Magnetic moments of La3Ni2Sn7 (Cmmm)

The starting structure is Materials Project mp-13093.

Method
VASP relaxed the atoms and the lattice in PBE, with PBE PAW potentials (Ni_pv, Sn_d, La), a 520 eV cutoff, Gaussian smearing of 0.1 eV and 6×6×6 k-points along the computed cell's own vectors. The spins are collinear and spin–orbit coupling is left out, so no moment has an orbital part. An atom's moment is the part within a sphere round it, so the atoms' moments needn't add up to the cell's.

Computing times, on virtual CPUs of a shared Intel Xeon server
Method | k-points | Work | Runs | Total CPU time
PBE (VASP) | 6×6×6 | 1 cell of 12 atoms, relaxed | 6 | 14 h
A total includes any relaxation, mostly from another method's geometry, and further runs for band edges, spin states, other properties or references, whose cells and meshes can differ.

The PBE formation energy is against the pure elements, each relaxed by the same method, and has no fitted corrections. In a test on known compounds, such values lay typically 0.05 eV per atom from measured enthalpies, and over 0.18 in one case of ten. It doesn't show whether the crystal is stable against other compounds.

Results
Net spin moment of the 12-atom cell: PBE gives 0.00 μB
Formation energy: PBE gives −0.633 eV/atom
Volume: PBE gives 25.09 Å³ per atom

In PBE the state given has no atom with a moment of 0.1 μB or more, and no gap or one of under 0.1 eV. Its spins started with sizes of 1.5 μB on Ni. The crystal was first relaxed from a start with parallel spins, and two other patterns of signs were then tried at that geometry. Both ended with much the same moments as the first. An order that wasn't tried may lie lower. The relaxation kept the symmetry of the atoms and their starting spins. Any distortions of under 0.02 Å were then averaged out.

Structure
The crystal is orthorhombic (Cmmm). Its 12-atom cell in POSCAR format:
La3Ni2Sn7
1.0
4.6544 0 0
0 0 4.6479
2.3272 -13.915 0
Ni Sn La
2 7 3
Direct
0.6281 0.5 0.7439
0.3719 0.5 0.2561
0.9103 0.5 0.1794
0.0897 0.5 0.8206
0.7185 0.5 0.563
0.2815 0.5 0.437
0 0 0
0.4105 0 0.179
0.5895 0 0.821
0.8154 0 0.3692
0.1846 0 0.6308
0.5 0.5 0

Spin moments in μB, in the same order of atoms:
PBE: 0.00 0.00 0.00 0.00 0.00 0.00 0.00 0.00 0.00 0.00 0.00 0.00